Relaxed structures: FeNiAl2

In FeNiAl2, every Ni atom was replaced by Co, Pd or Pt. Each began in the structure of FeNiAl2, and the atoms and the lattice relaxed within its symmetry.

FeNiAl2 (P4/mmm), relaxed in LDA (VASP):
{"group": "P4/mmm", "cell": {"a": 2.845, "c": 5.562}, "sites": [["Al", "2g", 0, 0, 0.2587], ["Fe", "1d", 0.5, 0.5, 0.5], ["Ni", "1c", 0.5, 0.5, 0]]}

FeNiAl2 (P4/mmm), relaxed in r2SCAN-L (VASP):
{"group": "P4/mmm", "cell": {"a": 2.878, "c": 5.614}, "sites": [["Al", "2g", 0, 0, 0.2601], ["Fe", "1d", 0.5, 0.5, 0.5], ["Ni", "1c", 0.5, 0.5, 0]]}

FeNiAl2 (P4/mmm), relaxed in HSE12s (our DFT code):
{"group": "P4/mmm", "cell": {"a": 2.859, "c": 5.59}, "sites": [["Al", "2g", 0, 0, 0.2638], ["Fe", "1d", 0.5, 0.5, 0.5], ["Ni", "1c", 0.5, 0.5, 0]]}

FeCoAl2 (P4/mmm), spin-polarized, relaxed in r2SCAN (our DFT code) (doubtful):
{"group": "P4/mmm", "cell": {"a": 2.758, "c": 6.335}, "sites": [["Al", "2g", 0, 0, 0.2303], ["Co", "1c", 0.5, 0.5, 0], ["Fe", "1d", 0.5, 0.5, 0.5]]}

FeCoAl2 (P4/mmm), spin-polarized, relaxed in r2SCAN-L (VASP):
{"group": "P4/mmm", "cell": {"a": 2.841, "c": 5.682}, "sites": [["Al", "2g", 0, 0, 0.2513], ["Co", "1c", 0.5, 0.5, 0], ["Fe", "1d", 0.5, 0.5, 0.5]]}

FePdAl2 (P4/mmm), relaxed in r2SCAN-L (VASP):
{"group": "P4/mmm", "cell": {"a": 2.94, "c": 5.923}, "sites": [["Al", "2g", 0, 0, 0.2782], ["Fe", "1d", 0.5, 0.5, 0.5], ["Pd", "1c", 0.5, 0.5, 0]]}

FePdAl2 (P4/mmm), relaxed in HSE12s (our DFT code):
{"group": "P4/mmm", "cell": {"a": 2.928, "c": 5.857}, "sites": [["Al", "2g", 0, 0, 0.2782], ["Fe", "1d", 0.5, 0.5, 0.5], ["Pd", "1c", 0.5, 0.5, 0]]}

FePdAl2 (P4/mmm), relaxed in HSE06 (our DFT code):
{"group": "P4/mmm", "cell": {"a": 2.928, "c": 5.882}, "sites": [["Al", "2g", 0, 0, 0.2796], ["Fe", "1d", 0.5, 0.5, 0.5], ["Pd", "1c", 0.5, 0.5, 0]]}

FePtAl2 (P4/mmm), relaxed in LDA (VASP):
{"group": "P4/mmm", "cell": {"a": 2.93, "c": 5.807}, "sites": [["Al", "2g", 0, 0, 0.277], ["Fe", "1d", 0.5, 0.5, 0.5], ["Pt", "1c", 0.5, 0.5, 0]]}

FePtAl2 (P4/mmm), relaxed in r2SCAN-L (VASP):
{"group": "P4/mmm", "cell": {"a": 2.962, "c": 5.865}, "sites": [["Al", "2g", 0, 0, 0.2775], ["Fe", "1d", 0.5, 0.5, 0.5], ["Pt", "1c", 0.5, 0.5, 0]]}

FePtAl2 (P4/mmm), relaxed in HSE12s (our DFT code):
{"group": "P4/mmm", "cell": {"a": 2.939, "c": 5.82}, "sites": [["Al", "2g", 0, 0, 0.2782], ["Fe", "1d", 0.5, 0.5, 0.5], ["Pt", "1c", 0.5, 0.5, 0]]}

FePtAl2 (P4/mmm), relaxed in HSE06 (our DFT code):
{"group": "P4/mmm", "cell": {"a": 2.943, "c": 5.837}, "sites": [["Al", "2g", 0, 0, 0.2786], ["Fe", "1d", 0.5, 0.5, 0.5], ["Pt", "1c", 0.5, 0.5, 0]]}

FePdAl2 (P4/mmm), held on the lattice of FeNiAl2, relaxed in PBEsol (our DFT code):
{"group": "P4/mmm", "cell": {"a": 2.869, "c": 5.61}, "sites": [["Al", "2g", 0, 0, 0.2745], ["Fe", "1d", 0.5, 0.5, 0.5], ["Pd", "1c", 0.5, 0.5, 0]]}

FePdAl2 (P4/mmm), held on the lattice of FeNiAl2, relaxed in r2SCAN (our DFT code):
{"group": "P4/mmm", "cell": {"a": 2.874, "c": 5.605}, "sites": [["Al", "2g", 0, 0, 0.275], ["Fe", "1d", 0.5, 0.5, 0.5], ["Pd", "1c", 0.5, 0.5, 0]]}

FePdAl2 (P4/mmm), held on the lattice of FeNiAl2, relaxed in r2SCAN-L (VASP):
{"group": "P4/mmm", "cell": {"a": 2.878, "c": 5.614}, "sites": [["Al", "2g", 0, 0, 0.2754], ["Fe", "1d", 0.5, 0.5, 0.5], ["Pd", "1c", 0.5, 0.5, 0]]}

FePdAl2 (P4/mmm), held on the lattice of FeNiAl2, relaxed in HSE12s (our DFT code):
{"group": "P4/mmm", "cell": {"a": 2.859, "c": 5.589}, "sites": [["Al", "2g", 0, 0, 0.2768], ["Fe", "1d", 0.5, 0.5, 0.5], ["Pd", "1c", 0.5, 0.5, 0]]}

FePdAl2 (P4/mmm), held on the lattice of FeNiAl2, relaxed in HSE06 (our DFT code):
{"group": "P4/mmm", "cell": {"a": 2.87, "c": 5.589}, "sites": [["Al", "2g", 0, 0, 0.2769], ["Fe", "1d", 0.5, 0.5, 0.5], ["Pd", "1c", 0.5, 0.5, 0]]}
